Relaxed structures: InGa2Sb3

In InGa2Sb3, one Sb atom in 18 (site 3 of 6) was replaced by Si or Sn. All runs used one cell of 36 atoms, in which the atoms and the lattice relaxed.

InGa2Sb3 (P3m1), relaxed in r2SCAN (our DFT code):
{"group": "P3m1", "cell": {"a": 4.437, "c": 21.824}, "sites": [["Ga", "1a", 0, 0, 0.4942], ["Ga", "1b", "1/3", "2/3", 0.3333], ["Ga", "1b", "1/3", "2/3", 0.8335], ["Ga", "1c", "2/3", "1/3", 0.1727], ["In", "1a", 0, 0, 0.0018], ["In", "1c", "2/3", "1/3", 0.6625], ["Sb", "1a", 0, 0, 0.3723], ["Sb", "1a", 0, 0, 0.8722], ["Sb", "1b", "1/3", "2/3", 0.2114], ["Sb", "1b", "1/3", "2/3", 0.712], ["Sb", "1c", "2/3", "1/3", 0.0512], ["Sb", "1c", "2/3", "1/3", 0.533]]}

InGa2Sb3 (P3m1), relaxed in r2SCAN+D3(BJ)-ATM (our DFT code):
{"group": "P3m1", "cell": {"a": 4.417, "c": 21.711}, "sites": [["Ga", "1a", 0, 0, 0.5058], ["Ga", "1b", "1/3", "2/3", 0.1665], ["Ga", "1b", "1/3", "2/3", 0.6666], ["Ga", "1c", "2/3", "1/3", 0.8272], ["In", "1a", 0, 0, 0.9982], ["In", "1c", "2/3", "1/3", 0.3375], ["Sb", "1a", 0, 0, 0.1279], ["Sb", "1a", 0, 0, 0.6278], ["Sb", "1b", "1/3", "2/3", 0.288], ["Sb", "1b", "1/3", "2/3", 0.7886], ["Sb", "1c", "2/3", "1/3", 0.4671], ["Sb", "1c", "2/3", "1/3", 0.9488]]}

Si substituting for Sb (site 3 of 6) in InGa2Sb3 (P3m1), 1 in 18, relaxed in r2SCAN (our DFT code):
{"group": "P31m", "cell": {"a": 7.636, "c": 21.668}, "sites": [["Ga", "1a", 0, 0, 0.484], ["Ga", "2b", "1/3", "2/3", 0.4921], ["Ga", "3c", 0, 0.3333, 0.1757], ["Ga", "3c", 0, 0.6667, 0.8326], ["Ga", "3c", 0, 0.6915, 0.3388], ["In", "1a", 0, 0, 0.003], ["In", "2b", "1/3", "2/3", 0.0024], ["In", "3c", 0, 0.3322, 0.6596], ["Sb", "1a", 0, 0, 0.8723], ["Sb", "2b", "1/3", "2/3", 0.37], ["Sb", "2b", "1/3", "2/3", 0.8721], ["Sb", "3c", 0, 0.33, 0.53], ["Sb", "3c", 0, 0.334, 0.053], ["Sb", "3c", 0, 0.6658, 0.7106], ["Sb", "3c", 0, 0.6675, 0.2149], ["Si", "1a", 0, 0, 0.3721]]}

Si substituting for Sb (site 3 of 6) in InGa2Sb3 (P3m1), 1 in 18, relaxed in PBEsol (our DFT code):
{"group": "P31m", "cell": {"a": 7.618, "c": 21.531}, "sites": [["Ga", "1a", 0, 0, 0.4844], ["Ga", "2b", "1/3", "2/3", 0.4923], ["Ga", "3c", 0, 0.3332, 0.176], ["Ga", "3c", 0, 0.6668, 0.8331], ["Ga", "3c", 0, 0.6914, 0.3391], ["In", "1a", 0, 0, 0.0028], ["In", "2b", "1/3", "2/3", 0.0022], ["In", "3c", 0, 0.3321, 0.6596], ["Sb", "1a", 0, 0, 0.872], ["Sb", "2b", "1/3", "2/3", 0.3695], ["Sb", "2b", "1/3", "2/3", 0.8717], ["Sb", "3c", 0, 0.3299, 0.5296], ["Sb", "3c", 0, 0.334, 0.0529], ["Sb", "3c", 0, 0.6658, 0.7106], ["Sb", "3c", 0, 0.6673, 0.2149], ["Si", "1a", 0, 0, 0.372]]}

Si substituting for Sb (site 3 of 6) in InGa2Sb3 (P3m1), 1 in 18, relaxed in r2SCAN+D3(BJ)-ATM (our DFT code):
{"group": "P31m", "cell": {"a": 7.601, "c": 21.58}, "sites": [["Ga", "1a", 0, 0, 0.4839], ["Ga", "2b", "1/3", "2/3", 0.492], ["Ga", "3c", 0, 0.3333, 0.1758], ["Ga", "3c", 0, 0.6667, 0.8326], ["Ga", "3c", 0, 0.6914, 0.3388], ["In", "1a", 0, 0, 0.0029], ["In", "2b", "1/3", "2/3", 0.0024], ["In", "3c", 0, 0.3322, 0.6595], ["Sb", "1a", 0, 0, 0.8723], ["Sb", "2b", "1/3", "2/3", 0.3699], ["Sb", "2b", "1/3", "2/3", 0.8721], ["Sb", "3c", 0, 0.3299, 0.5298], ["Sb", "3c", 0, 0.334, 0.0531], ["Sb", "3c", 0, 0.6659, 0.7106], ["Sb", "3c", 0, 0.6675, 0.215], ["Si", "1a", 0, 0, 0.372]]}

Si substituting for Sb (site 3 of 6) in InGa2Sb3 (P3m1), 1 in 18, relaxed in LDA (CP2K):
{"group": "P31m", "cell": {"a": 7.552, "c": 21.348}, "sites": [["Ga", "1a", 0, 0, 0.4846], ["Ga", "2b", "1/3", "2/3", 0.4924], ["Ga", "3c", 0, 0.3333, 0.1759], ["Ga", "3c", 0, 0.6667, 0.8331], ["Ga", "3c", 0, 0.691, 0.339], ["In", "1a", 0, 0, 0.0027], ["In", "2b", "1/3", "2/3", 0.0021], ["In", "3c", 0, 0.3323, 0.6597], ["Sb", "1a", 0, 0, 0.872], ["Sb", "2b", "1/3", "2/3", 0.3698], ["Sb", "2b", "1/3", "2/3", 0.8717], ["Sb", "3c", 0, 0.33, 0.5297], ["Sb", "3c", 0, 0.334, 0.0528], ["Sb", "3c", 0, 0.6659, 0.7105], ["Sb", "3c", 0, 0.6674, 0.2149], ["Si", "1a", 0, 0, 0.372]]}

Sn substituting for Sb (site 3 of 6) in InGa2Sb3 (P3m1), 1 in 18, relaxed in r2SCAN (our DFT code):
{"group": "P31m", "cell": {"a": 7.68, "c": 21.759}, "sites": [["Ga", "1a", 0, 0, 0.4924], ["Ga", "2b", "1/3", "2/3", 0.4932], ["Ga", "3c", 0, 0.3322, 0.1735], ["Ga", "3c", 0, 0.6666, 0.8332], ["Ga", "3c", 0, 0.6709, 0.3352], ["In", "1a", 0, 0, 0.0019], ["In", "2b", "1/3", "2/3", 0.0023], ["In", "3c", 0, 0.3342, 0.6621], ["Sb", "1a", 0, 0, 0.872], ["Sb", "2b", "1/3", "2/3", 0.3707], ["Sb", "2b", "1/3", "2/3", 0.8722], ["Sb", "3c", 0, 0.3329, 0.0513], ["Sb", "3c", 0, 0.333, 0.5326], ["Sb", "3c", 0, 0.6652, 0.2122], ["Sb", "3c", 0, 0.6674, 0.7116], ["Sn", "1a", 0, 0, 0.3715]]}

Sn substituting for Sb (site 3 of 6) in InGa2Sb3 (P3m1), 1 in 18, relaxed in PBEsol (our DFT code):
{"group": "P31m", "cell": {"a": 7.664, "c": 21.617}, "sites": [["Ga", "1a", 0, 0, 0.4929], ["Ga", "2b", "1/3", "2/3", 0.4934], ["Ga", "3c", 0, 0.332, 0.1738], ["Ga", "3c", 0, 0.6666, 0.8338], ["Ga", "3c", 0, 0.6707, 0.3355], ["In", "1a", 0, 0, 0.0016], ["In", "2b", "1/3", "2/3", 0.0021], ["In", "3c", 0, 0.3342, 0.6621], ["Sb", "1a", 0, 0, 0.8716], ["Sb", "2b", "1/3", "2/3", 0.3704], ["Sb", "2b", "1/3", "2/3", 0.8718], ["Sb", "3c", 0, 0.3329, 0.0512], ["Sb", "3c", 0, 0.333, 0.5323], ["Sb", "3c", 0, 0.6651, 0.2121], ["Sb", "3c", 0, 0.6674, 0.7115], ["Sn", "1a", 0, 0, 0.3714]]}

Sn substituting for Sb (site 3 of 6) in InGa2Sb3 (P3m1), 1 in 18, relaxed in r2SCAN+D3(BJ)-ATM (our DFT code):
{"group": "P31m", "cell": {"a": 7.646, "c": 21.667}, "sites": [["Ga", "1a", 0, 0, 0.4923], ["Ga", "2b", "1/3", "2/3", 0.4932], ["Ga", "3c", 0, 0.3321, 0.1736], ["Ga", "3c", 0, 0.6666, 0.8333], ["Ga", "3c", 0, 0.6708, 0.3353], ["In", "1a", 0, 0, 0.0018], ["In", "2b", "1/3", "2/3", 0.0022], ["In", "3c", 0, 0.3341, 0.662], ["Sb", "1a", 0, 0, 0.872], ["Sb", "2b", "1/3", "2/3", 0.3707], ["Sb", "2b", "1/3", "2/3", 0.8722], ["Sb", "3c", 0, 0.3329, 0.0515], ["Sb", "3c", 0, 0.3329, 0.5325], ["Sb", "3c", 0, 0.6651, 0.2123], ["Sb", "3c", 0, 0.6673, 0.7117], ["Sn", "1a", 0, 0, 0.3714]]}

Sn substituting for Sb (site 3 of 6) in InGa2Sb3 (P3m1), 1 in 18, relaxed in LDA (CP2K):
{"group": "P31m", "cell": {"a": 7.594, "c": 21.427}, "sites": [["Ga", "1a", 0, 0, 0.4926], ["Ga", "2b", "1/3", "2/3", 0.4933], ["Ga", "3c", 0, 0.3321, 0.1738], ["Ga", "3c", 0, 0.6666, 0.8338], ["Ga", "3c", 0, 0.6718, 0.3356], ["In", "1a", 0, 0, 0.0017], ["In", "2b", "1/3", "2/3", 0.002], ["In", "3c", 0, 0.3344, 0.662], ["Sb", "1a", 0, 0, 0.8717], ["Sb", "2b", "1/3", "2/3", 0.3704], ["Sb", "2b", "1/3", "2/3", 0.8718], ["Sb", "3c", 0, 0.3329, 0.5321], ["Sb", "3c", 0, 0.333, 0.0513], ["Sb", "3c", 0, 0.6652, 0.2123], ["Sb", "3c", 0, 0.6676, 0.7115], ["Sn", "1a", 0, 0, 0.3716]]}
